Relaxed structures: TiRh3In2

In TiRh3In2, one Ti atom in 4 was replaced by Nb, Hf or Ta. All runs used one cell of 24 atoms, in which the atoms and the lattice relaxed.

Nb substituting for Ti in TiRh3In2 (P4/mmm), 1 in 4, relaxed in r2SCAN (VASP):
{"group": "I4/mmm", "cell": {"a": 6.211, "c": 20.144}, "sites": [["In", "4e", 0, 0, 0.1647], ["In", "4e", 0, 0, 0.335], ["In", "8g", 0, 0.5, 0.1646], ["Nb", "2a", 0, 0, 0], ["Rh", "8f", 0.25, 0.25, 0.25], ["Rh", "16m", 0.2486, 0.2486, 0.427], ["Ti", "2b", 0, 0, 0.5], ["Ti", "4c", 0, 0.5, 0]]}

Nb substituting for Ti in TiRh3In2 (P4/mmm), 1 in 4, relaxed in PBEsol (VASP):
{"group": "I4/mmm", "cell": {"a": 6.168, "c": 20.028}, "sites": [["In", "4e", 0, 0, 0.1644], ["In", "4e", 0, 0, 0.3351], ["In", "8g", 0, 0.5, 0.1644], ["Nb", "2a", 0, 0, 0], ["Rh", "8f", 0.25, 0.25, 0.25], ["Rh", "16m", 0.2483, 0.2483, 0.427], ["Ti", "2b", 0, 0, 0.5], ["Ti", "4c", 0, 0.5, 0]]}

Hf substituting for Ti in TiRh3In2 (P4/mmm), 1 in 4, relaxed in r2SCAN (VASP):
{"group": "I4/mmm", "cell": {"a": 6.248, "c": 19.948}, "sites": [["Hf", "2a", 0, 0, 0], ["In", "4e", 0, 0, 0.1647], ["In", "4e", 0, 0, 0.3343], ["In", "8g", 0, 0.5, 0.1646], ["Rh", "8f", 0.25, 0.25, 0.25], ["Rh", "16m", 0.246, 0.246, 0.4256], ["Ti", "2b", 0, 0, 0.5], ["Ti", "4c", 0, 0.5, 0]]}

Hf substituting for Ti in TiRh3In2 (P4/mmm), 1 in 4, relaxed in PBEsol (VASP):
{"group": "I4/mmm", "cell": {"a": 6.213, "c": 19.796}, "sites": [["Hf", "2a", 0, 0, 0], ["In", "4e", 0, 0, 0.1645], ["In", "4e", 0, 0, 0.3344], ["In", "8g", 0, 0.5, 0.1644], ["Rh", "8f", 0.25, 0.25, 0.25], ["Rh", "16m", 0.2457, 0.2457, 0.4256], ["Ti", "2b", 0, 0, 0.5], ["Ti", "4c", 0, 0.5, 0]]}

Ta substituting for Ti in TiRh3In2 (P4/mmm), 1 in 4, relaxed in r2SCAN (VASP):
{"group": "I4/mmm", "cell": {"a": 6.199, "c": 20.22}, "sites": [["In", "4e", 0, 0, 0.165], ["In", "4e", 0, 0, 0.335], ["In", "8g", 0, 0.5, 0.1646], ["Rh", "8f", 0.25, 0.25, 0.25], ["Rh", "16m", 0.2492, 0.2492, 0.4271], ["Ta", "2a", 0, 0, 0], ["Ti", "2b", 0, 0, 0.5], ["Ti", "4c", 0, 0.5, 0]]}

Ta substituting for Ti in TiRh3In2 (P4/mmm), 1 in 4, relaxed in PBEsol (VASP):
{"group": "I4/mmm", "cell": {"a": 6.156, "c": 20.11}, "sites": [["In", "4e", 0, 0, 0.1647], ["In", "4e", 0, 0, 0.3352], ["In", "8g", 0, 0.5, 0.1644], ["Rh", "8f", 0.25, 0.25, 0.25], ["Rh", "16m", 0.2488, 0.2488, 0.4271], ["Ta", "2a", 0, 0, 0], ["Ti", "2b", 0, 0, 0.5], ["Ti", "4c", 0, 0.5, 0]]}
